Crystal record: Mo2ZrTaC4 (P4/mmm)

This crystal was derived from Hf2ZrTaC4 (P4/mmm; itself made from HfZrC2 by substitution) by replacing Hf by Mo.

The geometry is from PBEsol (420 eV cutoff) under symmetry constraints. Values from the machine-learned potential PET-MAD-S 1.6 and r2SCAN follow a separate relaxation.

Computing times, on virtual CPUs of a shared Intel Xeon (Granite Rapids) server
Method | k-points | One run
PBEsol | 12×12×4 | 40 s on 1 CPU
r2SCAN | 12×12×4 | 25 s on 1 CPU
PET-MAD-S 1.6 | n/a | under 1 s on 1 CPU
One run is the wall time to compute the 8-atom cell from scratch, at fixed geometry with those k-points, plus any analysis of its bands, orbitals and charges, which differs between methods.

A machine-learned potential finds that this structure, once disturbed, distorts and gains at least 13 meV per atom. The density of states is a broadened average over interpolated bands, and can be 20% or more from the value at the Fermi level itself. The formation energy's elemental references include diamond-cubic C.

The crystal is tetragonal (P4/mmm). Its primitive cell in fractional coordinates:
a, b, c = 3.143, 3.143, 8.84 Å; α, β, γ = 90°, 90°, 90°
C 0 0 0
C 0.5 0.5 0.7548
C 0 0 0.5
C 0.5 0.5 0.2452
Zr 0.5 0.5 0.5
Mo 0 0 0.7489
Mo 0 0 0.2511
Ta 0.5 0.5 0

At 0 K, PBEsol finds no imaginary vibration at the zone centre, though PET-MAD-S 1.6 finds a vibration that is very soft or unstable.

Property | PBEsol | PET-MAD-S 1.6 | r2SCAN
Formation energy (eV/atom) | −0.340 | −0.367 | −0.369
Volume per atom (Å³) | 10.92 | 11.09 | 11.14
Bulk modulus (GPa) | 318 | 276 | 308
Density of states at E_F (states/eV per atom) | 0.44 | n/a | 0.43
Shear modulus (GPa) | 202 | 123 | 199
Debye temperature from elasticity (K) | 678 | 535 | 674
Highest phonon at Γ (cm⁻¹) | 704 | 679 | 695

It has no band gap in PBEsol.